Relaxed structures: GeSi2C2Sn

A uniaxial stress strained GeSi2C2Sn along [010]. Positive strain is tensile. Indices refer to the conventional cell of the ordered crystal (Cm). The atoms and the rest of the lattice relaxed, so that the only stress is the imposed one.

GeSi2C2Sn (Cm), relaxed in optB88-vdW (CP2K):
{"group": "Cm", "cell": {"a": 11.525, "b": 3.515, "c": 5.098, "beta": 114.46}, "sites": [["C", "2a", 0.1569, 0.5, 0.6309], ["C", "2a", 0.3317, 0, 0.3825], ["Ge", "2a", 0.0137, 0, 0.9952], ["Si", "2a", 0.0004, 0.5, 0.6848], ["Si", "2a", 0.1847, 0, 0.4614], ["Sn", "2a", 0.3127, 0.5, 0.0951]]}

GeSi2C2Sn (Cm), +0.5% uniaxial strain along [010], relaxed in r2SCAN (VASP):
{"group": "Cm", "cell": {"a": 11.434, "b": 3.499, "c": 5.027, "beta": 114.55}, "sites": [["C", "2a", 0.1581, 0.5, 0.6334], ["C", "2a", 0.3314, 0, 0.3786], ["Ge", "2a", 0.0132, 0, 0.9954], ["Si", "2a", 0.0007, 0.5, 0.6869], ["Si", "2a", 0.1845, 0, 0.4609], ["Sn", "2a", 0.3121, 0.5, 0.0947]]}

GeSi2C2Sn (Cm), +0.5% uniaxial strain along [010], relaxed in PBEsol (GPAW):
{"group": "Cm", "cell": {"a": 11.415, "b": 3.452, "c": 5.061, "beta": 114.49}, "sites": [["C", "2a", 0.1591, 0.5, 0.6339], ["C", "2a", 0.3314, 0, 0.3775], ["Ge", "2a", 0.0135, 0, 0], ["Si", "2a", 0.0003, 0.5, 0.6805], ["Si", "2a", 0.1856, 0, 0.4654], ["Sn", "2a", 0.3101, 0.5, 0.0928]]}

GeSi2C2Sn (Cm), +0.5% uniaxial strain along [010], relaxed in optB88-vdW (CP2K):
{"group": "Cm", "cell": {"a": 11.526, "b": 3.533, "c": 5.088, "beta": 114.45}, "sites": [["C", "2a", 0.1569, 0.5, 0.631], ["C", "2a", 0.3317, 0, 0.3823], ["Ge", "2a", 0.0136, 0, 0.9946], ["Si", "2a", 0.0004, 0.5, 0.6854], ["Si", "2a", 0.1846, 0, 0.4612], ["Sn", "2a", 0.3127, 0.5, 0.0955]]}

GeSi2C2Sn (Cm), +1% uniaxial strain along [010], relaxed in r2SCAN (VASP):
{"group": "Cm", "cell": {"a": 11.434, "b": 3.516, "c": 5.017, "beta": 114.53}, "sites": [["C", "2a", 0.1581, 0.5, 0.6335], ["C", "2a", 0.3314, 0, 0.3784], ["Ge", "2a", 0.0131, 0, 0.9948], ["Si", "2a", 0.0007, 0.5, 0.6874], ["Si", "2a", 0.1845, 0, 0.4608], ["Sn", "2a", 0.3122, 0.5, 0.0952]]}

GeSi2C2Sn (Cm), +1% uniaxial strain along [010], relaxed in PBEsol (GPAW):
{"group": "Cm", "cell": {"a": 11.415, "b": 3.47, "c": 5.048, "beta": 114.48}, "sites": [["C", "2a", 0.1591, 0.5, 0.6338], ["C", "2a", 0.3313, 0, 0.3771], ["Ge", "2a", 0.0134, 0, 0.9992], ["Si", "2a", 0.0004, 0.5, 0.6813], ["Si", "2a", 0.1856, 0, 0.4653], ["Sn", "2a", 0.3103, 0.5, 0.0933]]}

GeSi2C2Sn (Cm), +1% uniaxial strain along [010], relaxed in optB88-vdW (CP2K):
{"group": "Cm", "cell": {"a": 11.526, "b": 3.55, "c": 5.078, "beta": 114.43}, "sites": [["C", "2a", 0.1569, 0.5, 0.6311], ["C", "2a", 0.3317, 0, 0.382], ["Ge", "2a", 0.0135, 0, 0.994], ["Si", "2a", 0.0005, 0.5, 0.6859], ["Si", "2a", 0.1846, 0, 0.4611], ["Sn", "2a", 0.3128, 0.5, 0.0959]]}

GeSi2C2Sn (Cm), +1.5% uniaxial strain along [010], relaxed in r2SCAN (VASP):
{"group": "Cm", "cell": {"a": 11.433, "b": 3.533, "c": 5.007, "beta": 114.51}, "sites": [["C", "2a", 0.1581, 0.5, 0.6335], ["C", "2a", 0.3314, 0, 0.3782], ["Ge", "2a", 0.013, 0, 0.9942], ["Si", "2a", 0.0008, 0.5, 0.6878], ["Si", "2a", 0.1844, 0, 0.4607], ["Sn", "2a", 0.3123, 0.5, 0.0956]]}

GeSi2C2Sn (Cm), +1.5% uniaxial strain along [010], relaxed in PBEsol (GPAW):
{"group": "Cm", "cell": {"a": 11.416, "b": 3.487, "c": 5.036, "beta": 114.47}, "sites": [["C", "2a", 0.1591, 0.5, 0.6338], ["C", "2a", 0.3313, 0, 0.3768], ["Ge", "2a", 0.0132, 0, 0.9985], ["Si", "2a", 0.0005, 0.5, 0.682], ["Si", "2a", 0.1855, 0, 0.4651], ["Sn", "2a", 0.3104, 0.5, 0.0938]]}

GeSi2C2Sn (Cm), +1.5% uniaxial strain along [010], relaxed in optB88-vdW (CP2K):
{"group": "Cm", "cell": {"a": 11.526, "b": 3.568, "c": 5.069, "beta": 114.42}, "sites": [["C", "2a", 0.1569, 0.5, 0.6312], ["C", "2a", 0.3318, 0, 0.3818], ["Ge", "2a", 0.0134, 0, 0.9933], ["Si", "2a", 0.0006, 0.5, 0.6864], ["Si", "2a", 0.1846, 0, 0.4609], ["Sn", "2a", 0.3128, 0.5, 0.0963]]}

GeSi2C2Sn (Cm), +1.5% uniaxial strain along [010], other dimensions held, relaxed in r2SCAN (VASP):
{"group": "Cm", "cell": {"a": 11.434, "b": 3.533, "c": 5.036, "beta": 114.57}, "sites": [["C", "2a", 0.1581, 0.5, 0.6337], ["C", "2a", 0.3315, 0, 0.3782], ["Ge", "2a", 0.013, 0, 0.9941], ["Si", "2a", 0.0008, 0.5, 0.6879], ["Si", "2a", 0.1844, 0, 0.4604], ["Sn", "2a", 0.3123, 0.5, 0.0957]]}

GeSi2C2Sn (Cm), +1.5% uniaxial strain along [010], other dimensions held, relaxed in PBEsol (GPAW):
{"group": "Cm", "cell": {"a": 11.415, "b": 3.487, "c": 5.073, "beta": 114.5}, "sites": [["C", "2a", 0.1591, 0.5, 0.634], ["C", "2a", 0.3314, 0, 0.3769], ["Ge", "2a", 0.0134, 0, 0.9984], ["Si", "2a", 0.0004, 0.5, 0.682], ["Si", "2a", 0.1854, 0, 0.4648], ["Sn", "2a", 0.3103, 0.5, 0.0938]]}

GeSi2C2Sn (Cm), +1.5% uniaxial strain along [010], other dimensions held, relaxed in optB88-vdW (CP2K):
{"group": "Cm", "cell": {"a": 11.526, "b": 3.568, "c": 5.099, "beta": 114.46}, "sites": [["C", "2a", 0.1569, 0.5, 0.6313], ["C", "2a", 0.3318, 0, 0.382], ["Ge", "2a", 0.0135, 0, 0.9932], ["Si", "2a", 0.0005, 0.5, 0.6864], ["Si", "2a", 0.1845, 0, 0.4608], ["Sn", "2a", 0.3129, 0.5, 0.0964]]}
